Relaxed structures: Cu3PTe4

In Cu3PTe4, every Cu atom was replaced by Ag or Au. Each began in the structure of Cu3PTe4, and the atoms and the lattice relaxed within its symmetry.

Ag3PTe4 (I-42m), relaxed in PBEsol (VASP):
{"group": "I-42m", "cell": {"a": 6.257, "c": 12.034}, "sites": [["Ag", "2b", 0, 0, 0.5], ["Ag", "4d", 0, 0.5, 0.25], ["P", "2a", 0, 0, 0], ["Te", "8i", 0.2327, 0.2327, 0.1211]]}

Au3PTe4 (I-42m), relaxed in PBEsol (VASP):
{"group": "I-42m", "cell": {"a": 6.174, "c": 12.18}, "sites": [["Au", "2b", 0, 0, 0.5], ["Au", "4d", 0, 0.5, 0.25], ["P", "2a", 0, 0, 0], ["Te", "8i", 0.2428, 0.2428, 0.1233]]}

Au3PTe4 (I-42m), held on the lattice of Cu3PTe4, relaxed in r2SCAN (VASP):
{"group": "I-42m", "cell": {"a": 5.927, "c": 11.657}, "sites": [["Au", "2b", 0, 0, 0.5], ["Au", "4d", 0, 0.5, 0.25], ["P", "2a", 0, 0, 0], ["Te", "8i", 0.2383, 0.2383, 0.1214]]}

Au3PTe4 (I-42m), held on the lattice of Cu3PTe4, relaxed in PBEsol (VASP):
{"group": "I-42m", "cell": {"a": 5.888, "c": 11.555}, "sites": [["Au", "2b", 0, 0, 0.5], ["Au", "4d", 0, 0.5, 0.25], ["P", "2a", 0, 0, 0], ["Te", "8i", 0.2402, 0.2402, 0.1219]]}
